Relaxed structures: MgCd3S2Se2

In MgCd3S2Se2, every Cd atom was replaced by Zn, Hg or Pb. Each began in the structure of MgCd3S2Se2, and the atoms and the lattice relaxed within its symmetry.

MgCd3S2Se2 (Fmm2), relaxed in HSE06 (VASP):
{"group": "Fmm2", "cell": {"a": 8.423, "b": 8.44, "c": 11.918}, "sites": [["Cd", "4a", 0, 0, 0.7541], ["Cd", "8b", 0.25, 0.25, 0.4941], ["Mg", "4a", 0, 0, 0.258], ["S", "8d", 0.2437, 0, 0.3718], ["Se", "8c", 0, 0.2423, 0.128]]}

MgCd3S2Se2 (Fmm2), relaxed in PBEsol (VASP):
{"group": "Fmm2", "cell": {"a": 8.366, "b": 8.371, "c": 11.827}, "sites": [["Cd", "4a", 0, 0, 0.7542], ["Cd", "8b", 0.25, 0.25, 0.4939], ["Mg", "4a", 0, 0, 0.2586], ["S", "8d", 0.2454, 0, 0.3723], ["Se", "8c", 0, 0.2432, 0.1274]]}

MgZn3S2Se2 (Fmm2), relaxed in HSE06 (VASP):
{"group": "Fmm2", "cell": {"a": 7.934, "b": 7.973, "c": 11.231}, "sites": [["Mg", "4a", 0, 0, 0.7421], ["S", "8c", 0, 0.2425, 0.1227], ["Se", "8d", 0.2443, 0, 0.3782], ["Zn", "4a", 0, 0, 0.2442], ["Zn", "8b", 0.25, 0.25, 0.006]]}

MgHg3S2Se2 (Fmm2), relaxed in HSE06 (VASP):
{"group": "Fmm2", "cell": {"a": 8.464, "b": 8.477, "c": 11.98}, "sites": [["Hg", "4a", 0, 0, 0.7511], ["Hg", "8b", 0.25, 0.25, 0.494], ["Mg", "4a", 0, 0, 0.2604], ["S", "8d", 0.2441, 0, 0.3717], ["Se", "8c", 0, 0.2402, 0.1285]]}

MgHg3S2Se2 (Fmm2), held on the lattice of MgCd3S2Se2, relaxed in HSE06 (VASP):
{"group": "Fmm2", "cell": {"a": 8.423, "b": 8.44, "c": 11.918}, "sites": [["Hg", "4a", 0, 0, 0.7509], ["Hg", "8b", 0.25, 0.25, 0.4939], ["Mg", "4a", 0, 0, 0.2606], ["S", "8d", 0.2443, 0, 0.3717], ["Se", "8c", 0, 0.2397, 0.1287]]}

MgHg3S2Se2 (Fmm2), held on the lattice of MgCd3S2Se2, relaxed in PBEsol (VASP):
{"group": "Fmm2", "cell": {"a": 8.366, "b": 8.371, "c": 11.827}, "sites": [["Hg", "4a", 0, 0, 0.7501], ["Hg", "8b", 0.25, 0.25, 0.4934], ["Mg", "4a", 0, 0, 0.2623], ["S", "8d", 0.2462, 0, 0.372], ["Se", "8c", 0, 0.2392, 0.1284]]}

MgHg3S2Se2 (Fmm2), held on the lattice of MgCd3S2Se2, relaxed in r2SCAN (VASP):
{"group": "Fmm2", "cell": {"a": 8.414, "b": 8.435, "c": 11.895}, "sites": [["Hg", "4a", 0, 0, 0.7501], ["Hg", "8b", 0.25, 0.25, 0.4936], ["Mg", "4a", 0, 0, 0.2613], ["S", "8d", 0.2438, 0, 0.3715], ["Se", "8c", 0, 0.2384, 0.1292]]}
